Relaxed structures: YPt

In YPt, every Pt atom was replaced by Ni or Ir. Each began in the structure of YPt, and the atoms and the lattice relaxed within its symmetry.

YPt (Pm-3m), relaxed in r2SCAN (our DFT code):
{"group": "Pm-3m", "cell": {"a": 3.482}, "sites": [["Pt", "1b", 0.5, 0.5, 0.5], ["Y", "1a", 0, 0, 0]]}

YPt (Pm-3m), relaxed in PBEsol (our DFT code):
{"group": "Pm-3m", "cell": {"a": 3.451}, "sites": [["Pt", "1b", 0.5, 0.5, 0.5], ["Y", "1a", 0, 0, 0]]}

YPt (Pm-3m), relaxed in WC (GPAW):
{"group": "Pm-3m", "cell": {"a": 3.455}, "sites": [["Pt", "1b", 0.5, 0.5, 0.5], ["Y", "1a", 0, 0, 0]]}

YPt (Pm-3m), relaxed in MS-B86bl (VASP):
{"group": "Pm-3m", "cell": {"a": 3.483}, "sites": [["Pt", "1b", 0.5, 0.5, 0.5], ["Y", "1a", 0, 0, 0]]}

YPt (Pm-3m), relaxed in r2SCAN+rVV10 (our DFT code):
{"group": "Pm-3m", "cell": {"a": 3.467}, "sites": [["Pt", "1b", 0.5, 0.5, 0.5], ["Y", "1a", 0, 0, 0]]}

YPt (Pm-3m), relaxed in HSE06 (our DFT code):
{"group": "Pm-3m", "cell": {"a": 3.482}, "sites": [["Pt", "1b", 0.5, 0.5, 0.5], ["Y", "1a", 0, 0, 0]]}

YNi (Pm-3m), relaxed in r2SCAN (our DFT code):
{"group": "Pm-3m", "cell": {"a": 3.367}, "sites": [["Ni", "1b", 0.5, 0.5, 0.5], ["Y", "1a", 0, 0, 0]]}

YNi (Pm-3m), relaxed in WC (GPAW):
{"group": "Pm-3m", "cell": {"a": 3.334}, "sites": [["Ni", "1b", 0.5, 0.5, 0.5], ["Y", "1a", 0, 0, 0]]}

YNi (Pm-3m), relaxed in MS-B86bl (VASP):
{"group": "Pm-3m", "cell": {"a": 3.379}, "sites": [["Ni", "1b", 0.5, 0.5, 0.5], ["Y", "1a", 0, 0, 0]]}

YNi (Pm-3m), relaxed in r2SCAN+rVV10 (our DFT code):
{"group": "Pm-3m", "cell": {"a": 3.353}, "sites": [["Ni", "1b", 0.5, 0.5, 0.5], ["Y", "1a", 0, 0, 0]]}

YNi (Pm-3m), relaxed in HSE06 (our DFT code):
{"group": "Pm-3m", "cell": {"a": 3.373}, "sites": [["Ni", "1b", 0.5, 0.5, 0.5], ["Y", "1a", 0, 0, 0]]}

YIr (Pm-3m), relaxed in r2SCAN (our DFT code):
{"group": "Pm-3m", "cell": {"a": 3.416}, "sites": [["Ir", "1b", 0.5, 0.5, 0.5], ["Y", "1a", 0, 0, 0]]}

YIr (Pm-3m), relaxed in WC (GPAW):
{"group": "Pm-3m", "cell": {"a": 3.389}, "sites": [["Ir", "1b", 0.5, 0.5, 0.5], ["Y", "1a", 0, 0, 0]]}

YIr (Pm-3m), relaxed in r2SCAN+rVV10 (our DFT code):
{"group": "Pm-3m", "cell": {"a": 3.403}, "sites": [["Ir", "1b", 0.5, 0.5, 0.5], ["Y", "1a", 0, 0, 0]]}

YIr (Pm-3m), relaxed in HSE06 (our DFT code):
{"group": "Pm-3m", "cell": {"a": 3.406}, "sites": [["Ir", "1b", 0.5, 0.5, 0.5], ["Y", "1a", 0, 0, 0]]}

YNi (Pm-3m), held on the lattice of YPt, spin-polarized, relaxed in r2SCAN (our DFT code):
{"group": "Pm-3m", "cell": {"a": 3.482}, "sites": [["Ni", "1b", 0.5, 0.5, 0.5], ["Y", "1a", 0, 0, 0]]}

YNi (Pm-3m), held on the lattice of YPt, spin-polarized, relaxed in PBEsol (our DFT code):
{"group": "Pm-3m", "cell": {"a": 3.451}, "sites": [["Ni", "1b", 0.5, 0.5, 0.5], ["Y", "1a", 0, 0, 0]]}

YNi (Pm-3m), held on the lattice of YPt, spin-polarized, relaxed in WC (GPAW):
{"group": "Pm-3m", "cell": {"a": 3.455}, "sites": [["Ni", "1b", 0.5, 0.5, 0.5], ["Y", "1a", 0, 0, 0]]}

YNi (Pm-3m), held on the lattice of YPt, spin-polarized, relaxed in r2SCAN+rVV10 (our DFT code):
{"group": "Pm-3m", "cell": {"a": 3.467}, "sites": [["Ni", "1b", 0.5, 0.5, 0.5], ["Y", "1a", 0, 0, 0]]}
